Relaxed structures: Mo3SnS5Se3

A uniaxial stress strained Mo3SnS5Se3 along [11-20]. Positive strain is tensile. The atoms and the rest of the lattice relaxed, so that the only stress is the imposed one.

Mo3SnS5Se3 (P3m1), -1% uniaxial strain along [11-20], relaxed in PBE+D3(BJ) (VASP):
{"group": "Cm", "cell": {"a": 5.745, "b": 3.275, "c": 24.421, "beta": 90.0}, "sites": [["Mo", "2a", 0.3338, 0, 0.8749], ["Mo", "2a", 0.334, 0, 0.3787], ["Mo", "2a", 0.4996, 0.5, 0.1264], ["S", "2a", 0.0014, 0, 0.4402], ["S", "2a", 0.3314, 0, 0.5546], ["S", "2a", 0.3315, 0, 0.6905], ["S", "2a", 0.3323, 0, 0.0641], ["S", "2a", 0.3323, 0, 0.1885], ["Se", "2a", 0.0013, 0, 0.8065], ["Se", "2a", 0.0013, 0, 0.9433], ["Se", "2a", 0.0013, 0, 0.3098], ["Sn", "2a", 0.4998, 0.5, 0.6224]]}

Mo3SnS5Se3 (P3m1), -2% uniaxial strain along [11-20], relaxed in PBE+D3(BJ) (VASP):
{"group": "Cm", "cell": {"a": 5.76, "b": 3.241, "c": 24.45, "beta": 90.04}, "sites": [["Mo", "2a", 0.3334, 0, 0.8749], ["Mo", "2a", 0.3356, 0, 0.3787], ["Mo", "2a", 0.4989, 0.5, 0.1264], ["S", "2a", 0.004, 0, 0.4403], ["S", "2a", 0.3292, 0, 0.6905], ["S", "2a", 0.3301, 0, 0.5546], ["S", "2a", 0.3308, 0, 0.064], ["S", "2a", 0.3312, 0, 0.1886], ["Se", "2a", 0.0016, 0, 0.8064], ["Se", "2a", 0.002, 0, 0.9433], ["Se", "2a", 0.0036, 0, 0.3098], ["Sn", "2a", 0.4996, 0.5, 0.6224]]}

Mo3SnS5Se3 (P3m1), -3% uniaxial strain along [11-20], relaxed in PBE+D3(BJ) (VASP):
{"group": "Cm", "cell": {"a": 5.775, "b": 3.208, "c": 24.478, "beta": 90.02}, "sites": [["Mo", "2a", 0.3341, 0, 0.8749], ["Mo", "2a", 0.3358, 0, 0.3788], ["Mo", "2a", 0.4984, 0.5, 0.1264], ["S", "2a", 0.0048, 0, 0.4404], ["S", "2a", 0.3281, 0, 0.6905], ["S", "2a", 0.3283, 0, 0.5545], ["S", "2a", 0.3298, 0, 0.064], ["S", "2a", 0.3299, 0, 0.1887], ["Se", "2a", 0.0032, 0, 0.8063], ["Se", "2a", 0.0033, 0, 0.9434], ["Se", "2a", 0.0045, 0, 0.3097], ["Sn", "2a", 0.4999, 0.5, 0.6224]]}

Mo3SnS5Se3 (P3m1), -3% uniaxial strain along [11-20], other dimensions held, relaxed in PBE+D3(BJ) (VASP):
{"group": "Cm", "cell": {"a": 5.729, "b": 3.208, "c": 24.391, "beta": 90.0}, "sites": [["Mo", "2a", 0.3335, 0, 0.1251], ["Mo", "2a", 0.3355, 0, 0.6212], ["Mo", "2a", 0.4988, 0.5, 0.8736], ["S", "2a", 0.0041, 0, 0.5592], ["S", "2a", 0.3288, 0, 0.3092], ["S", "2a", 0.3298, 0, 0.4458], ["S", "2a", 0.3306, 0, 0.9363], ["S", "2a", 0.3306, 0, 0.8109], ["Se", "2a", 0.0022, 0, 0.1941], ["Se", "2a", 0.0022, 0, 0.0562], ["Se", "2a", 0.0039, 0, 0.6907], ["Sn", "2a", 0, 0, 0.3776]]}
